Pb3SnTe2S2 (P4/mmm)

This crystal was built from Pb3SnSe4 (P4/mmm; itself made from PbSe by substitution) by replacing Se by S, then replacing 50% of the S by Te in an ordered pattern.

The geometry is from PBE (VASP, 450 eV cutoff) under symmetry constraints. Values from the machine-learned potential MACE-MPA-0 follow a separate relaxation.

Computing times, on virtual CPUs of a shared server
Method | k-points | One run
PBE (VASP) | 7×7×2 | not given
MS2 (GPAW) | 7×7×2 | 7 min on 4 CPUs
MACE-MPA-0 | n/a | under 1 s on 1 CPU
One run is the wall time to compute the 8-atom cell from scratch, at fixed geometry with those k-points, plus any analysis of its bands, orbitals and charges, which differs between methods.

A machine-learned potential finds that this structure, once disturbed, distorts and gains at least 37 meV per atom. The formation energy's elemental references include the S8 molecule.

The crystal is tetragonal, P4/mmm (No. 123), with a = 4.434 Å, c = 12.638 Å. Its sites are Te 1b (0, 0, 1/2), 1a (0, 0, 0); S 2h (1/2, 1/2, 0.2546); Sn 1d (1/2, 1/2, 1/2); Pb 2g (0, 0, 0.2516), 1c (1/2, 1/2, 0). Sn has 2 S at 3.10 and 4 Te at 3.14 Å.

Formation energy (eV/atom): PBE gives −0.362, MACE-MPA-0 gives −0.380
Volume per atom (Å³): PBE gives 31.06, MACE-MPA-0 gives 31.11

It has no band gap in PBE.

At 0 K, MACE-MPA-0 finds it unstable, with imaginary vibration at the zone centre (down to 114i cm⁻¹).